Relaxed structures: VOCl

Biaxial strain was applied to VOCl in the (001) plane. Positive strain is tensile. The atoms and the rest of the lattice relaxed, so that the only stress is the imposed one.

VOCl (Pmmn), spin-polarized, relaxed in r2SCAN+D3(BJ) (our DFT code):
{"group": "Pmmn", "origin": 2, "cell": {"a": 3.32, "b": 3.739, "c": 7.889}, "sites": [["Cl", "2a", 0.25, 0.25, 0.6692], ["O", "2a", 0.25, 0.25, 0.0436], ["V", "2b", 0.25, 0.75, 0.1167]]}

VOCl (Pmmn), spin-polarized, relaxed in rVV10 (our DFT code):
{"group": "Pmmn", "origin": 2, "cell": {"a": 3.378, "b": 3.734, "c": 7.821}, "sites": [["Cl", "2a", 0.25, 0.25, 0.6648], ["O", "2a", 0.25, 0.25, 0.0475], ["V", "2b", 0.25, 0.75, 0.1215]]}

VOCl (Pmmn), spin-polarized, relaxed in rev-vdW-DF2 (VASP):
{"group": "Pmmn", "origin": 2, "cell": {"a": 3.318, "b": 3.786, "c": 7.717}, "sites": [["Cl", "2a", 0.25, 0.25, 0.67], ["O", "2a", 0.25, 0.25, 0.054], ["V", "2b", 0.25, 0.75, 0.1138]]}

VOCl (Pmmn), spin-polarized, relaxed in r2SCAN+rVV10 (our DFT code):
{"group": "Pmmn", "origin": 2, "cell": {"a": 3.322, "b": 3.739, "c": 7.888}, "sites": [["Cl", "2a", 0.25, 0.25, 0.669], ["O", "2a", 0.25, 0.25, 0.0436], ["V", "2b", 0.25, 0.75, 0.1167]]}

VOCl (Pmmn), spin-polarized, relaxed in LDA (CP2K) (doubtful: it relaxed to a cell whose proportions differ from the given one's by over 8%):
{"group": "Pmmn", "origin": 2, "cell": {"a": 3.237, "b": 3.794, "c": 7.341}, "sites": [["Cl", "2a", 0.25, 0.25, 0.6643], ["O", "2a", 0.25, 0.25, 0.0601], ["V", "2b", 0.25, 0.75, 0.1098]]}

VOCl (Pmmn), +0.75% biaxial strain in the (001) plane, spin-polarized, relaxed in r2SCAN+D3(BJ) (our DFT code):
{"group": "Pmmn", "origin": 2, "cell": {"a": 3.345, "b": 3.768, "c": 7.829}, "sites": [["Cl", "2a", 0.25, 0.25, 0.6693], ["O", "2a", 0.25, 0.25, 0.0446], ["V", "2b", 0.25, 0.75, 0.1159]]}

VOCl (Pmmn), +0.75% biaxial strain in the (001) plane, spin-polarized, relaxed in rVV10 (our DFT code):
{"group": "Pmmn", "origin": 2, "cell": {"a": 3.403, "b": 3.762, "c": 7.759}, "sites": [["Cl", "2a", 0.25, 0.25, 0.6647], ["O", "2a", 0.25, 0.25, 0.0478], ["V", "2b", 0.25, 0.75, 0.1208]]}

VOCl (Pmmn), +0.75% biaxial strain in the (001) plane, spin-polarized, relaxed in r2SCAN+rVV10 (our DFT code):
{"group": "Pmmn", "origin": 2, "cell": {"a": 3.346, "b": 3.767, "c": 7.827}, "sites": [["Cl", "2a", 0.25, 0.25, 0.6691], ["O", "2a", 0.25, 0.25, 0.0446], ["V", "2b", 0.25, 0.75, 0.1158]]}

VOCl (Pmmn), +1.5% biaxial strain in the (001) plane, spin-polarized, relaxed in r2SCAN+D3(BJ) (our DFT code):
{"group": "Pmmn", "origin": 2, "cell": {"a": 3.37, "b": 3.796, "c": 7.768}, "sites": [["Cl", "2a", 0.25, 0.25, 0.6694], ["O", "2a", 0.25, 0.25, 0.0457], ["V", "2b", 0.25, 0.75, 0.115]]}

VOCl (Pmmn), +1.5% biaxial strain in the (001) plane, spin-polarized, relaxed in rVV10 (our DFT code):
{"group": "Pmmn", "origin": 2, "cell": {"a": 3.429, "b": 3.79, "c": 7.696}, "sites": [["Cl", "2a", 0.25, 0.25, 0.6646], ["O", "2a", 0.25, 0.25, 0.048], ["V", "2b", 0.25, 0.75, 0.1198]]}

VOCl (Pmmn), +1.5% biaxial strain in the (001) plane, spin-polarized, relaxed in r2SCAN+rVV10 (our DFT code):
{"group": "Pmmn", "origin": 2, "cell": {"a": 3.371, "b": 3.795, "c": 7.766}, "sites": [["Cl", "2a", 0.25, 0.25, 0.6692], ["O", "2a", 0.25, 0.25, 0.0457], ["V", "2b", 0.25, 0.75, 0.115]]}

VOCl (Pmmn), +2.25% biaxial strain in the (001) plane, spin-polarized, relaxed in r2SCAN+D3(BJ) (our DFT code):
{"group": "Pmmn", "origin": 2, "cell": {"a": 3.395, "b": 3.824, "c": 7.708}, "sites": [["Cl", "2a", 0.25, 0.25, 0.6695], ["O", "2a", 0.25, 0.25, 0.0468], ["V", "2b", 0.25, 0.75, 0.1141]]}

VOCl (Pmmn), +2.25% biaxial strain in the (001) plane, spin-polarized, relaxed in rVV10 (our DFT code):
{"group": "Pmmn", "origin": 2, "cell": {"a": 3.454, "b": 3.818, "c": 7.589}, "sites": [["Cl", "2a", 0.25, 0.25, 0.6651], ["O", "2a", 0.25, 0.25, 0.0536], ["V", "2b", 0.25, 0.75, 0.1177]]}

VOCl (Pmmn), +2.25% biaxial strain in the (001) plane, spin-polarized, relaxed in rev-vdW-DF2 (VASP):
{"group": "Pmmn", "origin": 2, "cell": {"a": 3.412, "b": 3.802, "c": 7.586}, "sites": [["Cl", "2a", 0.25, 0.25, 0.6705], ["O", "2a", 0.25, 0.25, 0.0545], ["V", "2b", 0.25, 0.75, 0.1134]]}

VOCl (Pmmn), +2.25% biaxial strain in the (001) plane, spin-polarized, relaxed in r2SCAN+rVV10 (our DFT code):
{"group": "Pmmn", "origin": 2, "cell": {"a": 3.396, "b": 3.824, "c": 7.704}, "sites": [["Cl", "2a", 0.25, 0.25, 0.6692], ["O", "2a", 0.25, 0.25, 0.0469], ["V", "2b", 0.25, 0.75, 0.1141]]}

VOCl (Pmmn), +2.25% biaxial strain in the (001) plane, spin-polarized, relaxed in LDA (CP2K) (doubtful: it relaxed to a cell whose proportions differ from the given one's by over 8%):
{"group": "Pmmn", "origin": 2, "cell": {"a": 3.31, "b": 3.877, "c": 7.154}, "sites": [["Cl", "2a", 0.25, 0.25, 0.664], ["O", "2a", 0.25, 0.25, 0.062], ["V", "2b", 0.25, 0.75, 0.1062]]}

VOCl (Pmmn), +2.25% biaxial strain in the (001) plane, other dimensions held, spin-polarized, relaxed in r2SCAN+D3(BJ) (our DFT code):
{"group": "Pmmn", "origin": 2, "cell": {"a": 3.395, "b": 3.824, "c": 7.888}, "sites": [["Cl", "2a", 0.25, 0.25, 0.6759], ["O", "2a", 0.25, 0.25, 0.0454], ["V", "2b", 0.25, 0.75, 0.112]]}

VOCl (Pmmn), +2.25% biaxial strain in the (001) plane, other dimensions held, spin-polarized, relaxed in rVV10 (our DFT code):
{"group": "Pmmn", "origin": 2, "cell": {"a": 3.454, "b": 3.818, "c": 7.821}, "sites": [["Cl", "2a", 0.25, 0.25, 0.6717], ["O", "2a", 0.25, 0.25, 0.0481], ["V", "2b", 0.25, 0.75, 0.1163]]}

VOCl (Pmmn), +2.25% biaxial strain in the (001) plane, other dimensions held, spin-polarized, relaxed in r2SCAN+rVV10 (our DFT code):
{"group": "Pmmn", "origin": 2, "cell": {"a": 3.396, "b": 3.824, "c": 7.887}, "sites": [["Cl", "2a", 0.25, 0.25, 0.6758], ["O", "2a", 0.25, 0.25, 0.0454], ["V", "2b", 0.25, 0.75, 0.1119]]}
